Tetragonal RbNaBe2P2 from first principles

This crystal was modelled from RbNaMg2P2 (P4mm) by replacing Mg by Be.

Our DFT code relaxed the cell in r2SCAN, with our DFT code's soft PAW datasets, plane waves to 500 eV, Gaussian smearing of 0.02 eV. That geometry also served for the hybrid HSE06 (our DFT code). A copy was also relaxed with PBEsol (our DFT code) and the machine-learned potential PET-MAD-S 1.6.

Computing times, on virtual CPUs of a shared AMD EPYC server
Method | k-points | One run
r2SCAN (our DFT code) | 6×6×4 | 25 s on 1 CPU
PBEsol (our DFT code) | 6×6×4 | 15 s on 1 CPU
r2SCAN+D4 (our DFT code) | 6×6×4 | 12 s on 1 CPU
MS1 (VASP) | 6×6×4 | not given
DD-RSH-CAM (VASP) | 4×4×2 | not given
HSE06 (our DFT code) | 4×4×2 | 26 s on 1 CPU
PET-MAD-S 1.6 | n/a | under 1 s on 1 CPU
One run is the wall time to compute the 6-atom cell from scratch, at fixed geometry with those k-points, plus any analysis of its bands, orbitals and charges, which differs between methods. One run of DD-RSH-CAM (VASP) leaves out the run for its permittivity.

The formation energy's elemental references include orthorhombic P.

The crystal is tetragonal (P4mm). Its primitive cell in POSCAR format:
RbNaBe2P2
1.0
3.8173 0 0
0 3.8173 0
0 0 8.1986
Na Be P Rb
1 2 2 1
Direct
0.5 0.5 0.3557
0.5 0 0.6173
0 0.5 0.6173
0 0 0.4586
0.5 0.5 0.7608
0 0 0.987

At 0 K, r2SCAN finds no imaginary vibration at the zone centre.

Property | r2SCAN | HSE06 | PBEsol | PET-MAD-S 1.6
Band gap (eV) | 1.15 | 1.43 | 0.85 | n/a
Formation energy (eV/atom) | −0.496 | n/a | −0.406 | −0.497
Volume per atom (Å³) | 19.91 | n/a | 19.43 | 20.38
Bulk modulus (GPa) | n/a | n/a | 28 | 28
Harmonic-mean electron mass (m_e) | 0.300 | n/a | 0.236 | n/a
Shear modulus (GPa) | n/a | n/a | 18 | 15
Debye temperature from elasticity (K) | n/a | n/a | 320 | 290
Highest TO phonon at Γ (cm⁻¹) | 584 | n/a | 577 | 561

In r2SCAN the gap is nearly direct; the valence edge is mainly P p. The cohesive energies that follow leave out zero-point motion and spin-orbit coupling. Auxiliary-field quantum Monte Carlo (AFQMC, in our DFT code with VASP) gives a cohesive energy of 3.15 ± 0.05 eV/atom at the r2SCAN geometry, while PBEsol gives 3.37, r2SCAN gives 3.20, Hartree-Fock gives 1.87 and the RPA on Hartree-Fock's orbitals gives 2.93.